Monoclinic PbLaAlS4 from first principles

PbLaAlS4 was built from BaLaAlS4 (P21/m) by replacing Ba by Pb.

Structure relaxed by r2SCAN in the program VASP. Also run on that structure: the hybrid HSE06 (VASP). Relaxed separately: PBEsol (VASP) and the machine-learned potential PET-MAD-S 1.6.

Computing times, on virtual CPUs of a shared Intel Xeon server
Method | k-points | One run
r2SCAN (VASP) | 4×4×3 | 3.3 min on 8 CPUs
PBEsol (VASP) | 4×4×3 | 4 min on 4 CPUs
MS2 (VASP) | 4×4×3 | 14 min on 2 CPUs
TM (VASP) | 4×4×3 | 6.6 min on 4 CPUs
M11 (VASP) | 2×2×2 | 7.1 min on 16 CPUs
HSE06 (VASP) | 2×2×2 | 3.1 min on 16 CPUs
PET-MAD-S 1.6 | n/a | under 1 s on 1 CPU
One run is the wall time to compute the 14-atom cell from scratch, at fixed geometry with those k-points, plus any analysis of its bands, orbitals and charges, which differs between methods.

A machine-learned potential finds that this structure, once disturbed, distorts and gains at least 20 meV per atom. Spin-orbit coupling is left out of the properties listed below, though the crystal holds Pb. The formation energy's elemental references include the S8 molecule. A review of the runs doubts the harmonic-mean electron mass from r2SCAN (VASP), as the k-points may have missed a band edge, or a crossing of bands.

Monoclinic, P21/m (No. 11), with a = 6.692 Å, b = 6.645 Å, c = 8.082 Å, β = 107.4°
Al 2e (0.268, 3/4, 0.196)
S 2e (0.070, 3/4, 0.372), 2e (0.920, 1/4, 0.085), 4f (0.496, 0.004, 0.246)
Pb 2e (0.241, 1/4, 0.432)
La 2e (0.272, 1/4, 0.943)

La has 6 S at 2.87 to 3.01 Å; Al has 4 S at 2.21 to 2.24 Å; Pb has 6 S at 2.97 to 3.16 Å.

Property | r2SCAN | HSE06 | PBEsol | PET-MAD-S 1.6
Band gap (eV) | 2.46 | 2.94 | 1.91 | n/a
Formation energy (eV/atom) | −1.526 | n/a | −1.305 | −1.543
Volume per atom (Å³) | 24.49 | n/a | 23.41 | 24.64
Harmonic-mean electron mass (m_e) | 0.885 | n/a | 0.785 | n/a
Harmonic-mean hole mass (m_e) | 0.89 | n/a | n/a | n/a

In r2SCAN the gap is indirect; the valence edge is mainly S p. M11 typically makes a semiconductor's gap 4.2 eV too wide. The hybrid M11 in the program VASP disagrees on the band gap, giving 7.68 eV.

At 0 K, PET-MAD-S 1.6 finds it unstable, with imaginary vibration at the zone centre (down to 59i cm⁻¹).